Relaxed structures: AlSbNP

In AlSbNP, every Sb atom was replaced by As or Tl. Each began in the structure of AlSbNP, and the atoms and the lattice relaxed within its symmetry.

AlSbNP (P3m1), unstable to distortion according to a learned potential, relaxed in rev-vdW-DF2 (VASP):
{"group": "P3m1", "cell": {"a": 3.328, "c": 8.121}, "sites": [["Al", "1b", "1/3", "2/3", 0.4771], ["N", "1a", 0, 0, 0.4622], ["P", "1b", "1/3", "2/3", 0.8104], ["Sb", "1a", 0, 0, 0.0104]]}

AlAsNP (P3m1), unstable to distortion according to a learned potential, relaxed in rev-vdW-DF2 (VASP):
{"group": "P3m1", "cell": {"a": 3.247, "c": 7.948}, "sites": [["Al", "1b", "1/3", "2/3", 0.4728], ["As", "1a", 0, 0, 0.9999], ["N", "1a", 0, 0, 0.4616], ["P", "1b", "1/3", "2/3", 0.8258]]}

AlAsNP (P3m1), held on the lattice of AlSbNP, relaxed in rev-vdW-DF2 (VASP):
{"group": "P3m1", "cell": {"a": 3.328, "c": 8.122}, "sites": [["Al", "1b", "1/3", "2/3", 0.4784], ["As", "1a", 0, 0, 0.9903], ["N", "1a", 0, 0, 0.4686], ["P", "1b", "1/3", "2/3", 0.8226]]}
